Crystal record: BaCuTeO6 (P-31m)

BaCuTeO6 was derived from BaCuTeO6 (P312) by rearranging the Cu and Te atoms into a pattern of space group P-31m.

How was it computed?
r2SCAN: meta-GGA DFT (VASP), gave the structure
MACE-MPA-0: machine-learned potential, relaxed for itself

Computing times, on virtual CPUs of a shared Intel Xeon server
Method | k-points | One run
r2SCAN (VASP) | 7×7×3 | not given
r2SCAN (GPAW) | 7×7×3 | 25 min on 8 CPUs
MS-PBEl (VASP) | 7×7×3 | not given
r2SCAN+D3(BJ) (VASP) | 7×7×3 | not given
MACE-MPA-0 | n/a | under 1 s on 1 CPU
PBEsol+DMFT (w2dynamics) | 8×8×4 | not given
One run is the wall time to compute the 18-atom cell from scratch, at fixed geometry with those k-points, plus any analysis of its bands, orbitals and charges, which differs between methods. DMFT's k-points and times are for primitive cells, which can have fewer atoms, and one run covers its bands and all the iterations of its loop.

A machine-learned potential finds that this structure, once disturbed, distorts and gains at least 20 meV per atom. The density of states is a broadened average over interpolated bands, and can be 20% or more from the value at the Fermi level itself.

Where are the atoms?
The crystal is trigonal (P-31m). Its primitive cell in extended XYZ format, in Å:
18
Lattice="5.2846 0 0 -2.6423 4.5766 0 0 0 11.4356" pbc="T T T"
O 2.158 0.003 3.913
O 2.01 0.003 9.669
O -1.079 1.871 3.913
O -1.005 1.744 9.669
O 1.564 2.711 3.913
O 1.637 2.839 9.669
O -1.564 2.711 1.805
O -1.637 2.839 7.484
O 3.127 0.003 1.805
O 3.274 0.003 7.484
O 1.079 1.871 1.805
O 1.005 1.744 7.484
Cu 0 3.054 2.859
Cu 2.642 1.529 2.859
Te 0 3.054 8.577
Te 2.642 1.529 8.577
Ba 0 0.003 0.536
Ba 0 0.003 5.181

What is known of its stability?
At 0 K, MACE-MPA-0 finds it unstable, with imaginary vibration in a supercell of 72 atoms (down to 41i cm⁻¹). In r2SCAN another ordering, of space group P-31c, lies 256 meV/atom lower.

What does the calculation predict?
Formation energy (eV/atom): r2SCAN gives −1.186, MACE-MPA-0 gives −1.240
Volume per atom (Å³): r2SCAN gives 15.37, MACE-MPA-0 gives 16.15
Bulk modulus (GPa): MACE-MPA-0 gives 49
Density of states within 0.4 eV of E_F (states/eV per atom): r2SCAN gives 0.42

It has no band gap in r2SCAN, and the states at the Fermi level are mainly O p and Cu d. The hybrid HSE06 in the program VASP has no result, as it failed a test of convergence. Dynamical mean-field theory (PBEsol+DMFT in w2dynamics; U = 9.4 eV and J = 0.98 eV on Cu d; a static U of 8 eV on O p and 2 eV on Te p) describes the paramagnet at 600 K. Such results depend on U and J, and some true Mott insulators stay metals. The paramagnet is a semimetal, or has a gap too narrow to survive at this temperature. It has no large unscreened d moment.